Relaxed structures: AlAs

Shear strain was applied to AlAs between [001] and [110]. The strain is the decrease of the right angle between them, in hundredths of a radian. Only the atoms relaxed in the strained cells.

AlAs (F-43m), +1.5% shear strain between [001] and [110], relaxed in PBE (VASP):
{"group": "Cm", "cell": {"a": 6.971, "b": 4.053, "c": 4.053, "beta": 124.69}, "sites": [["Al", "2a", 0, 0, 0.9985], ["As", "2a", 0.25, 0.5, 0.2515]]}

AlAs (F-43m), +3% shear strain between [001] and [110], relaxed in PBE (VASP):
{"group": "Cm", "cell": {"a": 6.921, "b": 4.053, "c": 4.054, "beta": 124.11}, "sites": [["Al", "2a", 0.0001, 0, 0.9971], ["As", "2a", 0.2499, 0.5, 0.2529]]}

AlAs (F-43m), +4.5% shear strain between [001] and [110], relaxed in PBE (VASP):
{"group": "Cm", "cell": {"a": 6.872, "b": 4.053, "c": 4.054, "beta": 123.54}, "sites": [["Al", "2a", 0.0002, 0, 0.9957], ["As", "2a", 0.2498, 0.5, 0.2543]]}
